Relaxed structures: Sr2RuCoO6

One point defect at a time was put into Sr2RuCoO6: Co vacancy; Ru vacancy. The perfect cell has 40 atoms. Its lattice was held, and the atoms relaxed.

Sr2RuCoO6 (C2/m), spin-polarized, relaxed in r2SCAN:
{"group": "C2/m", "cell": {"a": 9.596, "b": 5.485, "c": 5.546, "beta": 125.25}, "sites": [["Co", "2a", 0, 0, 0], ["O", "4i", 0.2466, 0.5, 0.7081], ["O", "8j", 0.0196, 0.2501, 0.7689], ["Ru", "2d", 0, 0.5, 0.5], ["Sr", "4i", 0.2493, 0.5, 0.2485]]}

Sr2RuCoO6 (C2/m), spin-polarized, relaxed in PBEsol (doubtful):
{"group": "C2/m", "cell": {"a": 9.367, "b": 5.389, "c": 5.477, "beta": 125.78}, "sites": [["Co", "2a", 0, 0, 0], ["O", "4i", 0.2471, 0, 0.1906], ["O", "8j", 0.0309, 0.2472, 0.2783], ["Ru", "2d", 0, 0.5, 0.5], ["Sr", "4i", 0.2492, 0.5, 0.2512]]}

A neutral Co vacancy in Sr2RuCoO6 (C2/m), 40-atom cell, spin-polarized, relaxed in r2SCAN:
{"group": "C2/m", "cell": {"a": 11.093, "b": 10.97, "c": 9.596, "beta": 125.25}, "sites": [["Co", "2b", 0, 0.5, 0], ["Co", "4h", 0, 0.2499, 0.5], ["O", "4i", 0.1431, 0.5, 0.2391], ["O", "4i", 0.1544, 0, 0.2707], ["O", "8j", 0.1097, 0.3756, 0.4693], ["O", "8j", 0.1139, 0.3718, 0.9736], ["O", "8j", 0.1176, 0.1247, 0.484], ["O", "8j", 0.1259, 0.1312, 0.9818], ["O", "8j", 0.1496, 0.2481, 0.7537], ["Ru", "4e", 0.25, 0.25, 0], ["Ru", "4i", 0.247, 0.5, 0.4962], ["Sr", "4i", 0.1198, 0, 0.7506], ["Sr", "4i", 0.1319, 0.5, 0.7557], ["Sr", "8j", 0.1214, 0.2438, 0.2453]]}

A neutral Co vacancy in Sr2RuCoO6 (C2/m), 40-atom cell, spin-polarized, relaxed in PBEsol (doubtful):
{"group": "C2/m", "cell": {"a": 10.954, "b": 10.778, "c": 9.367, "beta": 125.78}, "sites": [["Co", "2b", 0, 0.5, 0], ["Co", "4h", 0, 0.2493, 0.5], ["O", "4i", 0.0864, 0.5, 0.237], ["O", "4i", 0.1173, 0, 0.2716], ["O", "8j", 0.094, 0.2631, 0.7463], ["O", "8j", 0.1366, 0.3726, 0.5231], ["O", "8j", 0.1394, 0.1293, 0.0123], ["O", "8j", 0.1415, 0.126, 0.538], ["O", "8j", 0.1462, 0.3757, 0.0458], ["Ru", "4e", 0.25, 0.25, 0], ["Ru", "4i", 0.2442, 0.5, 0.4879], ["Sr", "4i", 0.119, 0, 0.7525], ["Sr", "4i", 0.136, 0.5, 0.7509], ["Sr", "8j", 0.1239, 0.2411, 0.2454]]}

A neutral Ru vacancy in Sr2RuCoO6 (C2/m), 40-atom cell, spin-polarized, relaxed in r2SCAN:
{"group": "C2/m", "cell": {"a": 11.093, "b": 10.97, "c": 9.596, "beta": 125.25}, "sites": [["Co", "4f", 0.25, 0.25, 0.5], ["Co", "4i", 0.2471, 0, 0.9883], ["O", "4i", 0.0999, 0, 0.7542], ["O", "4i", 0.1293, 0.5, 0.7969], ["O", "8j", 0.0937, 0.2519, 0.2431], ["O", "8j", 0.1313, 0.1278, 0.019], ["O", "8j", 0.1341, 0.1234, 0.5258], ["O", "8j", 0.1445, 0.3741, 0.0441], ["O", "8j", 0.152, 0.3622, 0.5196], ["Ru", "2c", 0, 0, 0.5], ["Ru", "4g", 0, 0.2523, 0], ["Sr", "4i", 0.1262, 0.5, 0.2658], ["Sr", "4i", 0.1324, 0, 0.2506], ["Sr", "8j", 0.124, 0.258, 0.7422]]}

A neutral Ru vacancy in Sr2RuCoO6 (C2/m), 40-atom cell, spin-polarized, relaxed in PBEsol (doubtful):
{"group": "C2/m", "cell": {"a": 10.954, "b": 10.778, "c": 9.367, "beta": 125.78}, "sites": [["Co", "4f", 0.25, 0.25, 0.5], ["Co", "4i", 0.2431, 0.5, 0.9879], ["O", "4i", 0.1527, 0.5, 0.7436], ["O", "4i", 0.1572, 0, 0.7807], ["O", "8j", 0.1043, 0.3746, 0.4627], ["O", "8j", 0.1054, 0.3763, 0.9598], ["O", "8j", 0.1131, 0.1248, 0.9768], ["O", "8j", 0.132, 0.1347, 0.4864], ["O", "8j", 0.1527, 0.2457, 0.249], ["Ru", "2d", 0, 0.5, 0.5], ["Ru", "4g", 0, 0.2508, 0], ["Sr", "4i", 0.115, 0, 0.2566], ["Sr", "4i", 0.1427, 0.5, 0.2609], ["Sr", "8j", 0.1187, 0.235, 0.7405]]}
